Computed properties of Ni8ZnHg5Ge2 (Amm2)

Ni8ZnHg5Ge2 was built from Ni4Zn3Ge (I4/mmm) by replacing 83.3% of the Zn by Hg in an ordered pattern.

VASP relaxed the cell in r2SCAN, with PBE PAW potentials (Ni, Zn, Ge_d, Hg), a 500 eV cutoff, Gaussian smearing of 0.1 eV. A copy was also relaxed with PBEsol (VASP) and the machine-learned potential PET-OMat-S.

Computing times, on virtual CPUs of a shared Intel Xeon server
Method | k-points | One run
r2SCAN (VASP) | 6×6×6 | 5.1 min on 16 CPUs
PBEsol (VASP) | 6×6×6 | 3 min on 6 CPUs
PET-OMat-S | n/a | under 1 s on 1 CPU
One run is the wall time to compute the 16-atom cell from scratch, at fixed geometry with those k-points, plus any analysis of its bands, orbitals and charges, which differs between methods.

A machine-learned potential finds that this structure, once disturbed, distorts and gains at least 34 meV per atom. The properties listed below are for a state with no moment on Ni. Optical values are for the mean permittivity over polarisations, from direct transitions, broadened by 0.1 eV or more, and lack excitons, local fields and phonons. They have a k-mesh of their own (8×8×8), which can leave them a few per cent off. Free electrons have Gaussian fillings of 0.2 eV here, and an assumed damping of 0.1 eV. In tests on known metals, the reflectance of orange or red light was typically 5 points off, but up to 30 in coloured ones such as copper and gold.

data_Ni8ZnHg5Ge2
_symmetry_space_group_name_H-M 'Amm2'
_symmetry_Int_Tables_number 38
_cell_length_a 6.125
_cell_length_b 6.191
_cell_length_c 12.002
_cell_angle_alpha 90
_cell_angle_beta 90
_cell_angle_gamma 90
loop_
_atom_site_label
_atom_site_fract_x
_atom_site_fract_y
_atom_site_fract_z
Ni1 0.2781 0.2199 0.1188
Ni2 0.2515 0.242 0.3839
Hg1 0 0 0.9972
Hg2 0.5 0 0.5031
Hg3 0.5 0 0.7512
Hg4 0 0 0.2486
Hg5 0 0 0.7388
Zn1 0.5 0 0.259
Ge1 0.5 0 0.9949
Ge2 0 0 0.4964

At 0 K, PET-OMat-S finds it unstable, with imaginary vibration at the zone centre (down to 27i cm⁻¹). In r2SCAN it is unstable against its elements.

Property | r2SCAN | PBEsol | PET-OMat-S
Formation energy (eV/atom) | 0.141 | 0.029 | 0.117
Volume per atom (Å³) | 14.22 | 13.95 | 14.66
Reflectance at 589 nm (%) | 47.2 | 47.6 | n/a
Refractive index at 589 nm | 2.44 | 2.49 | n/a

It has no band gap in r2SCAN, and the states at the Fermi level are mainly Ni d.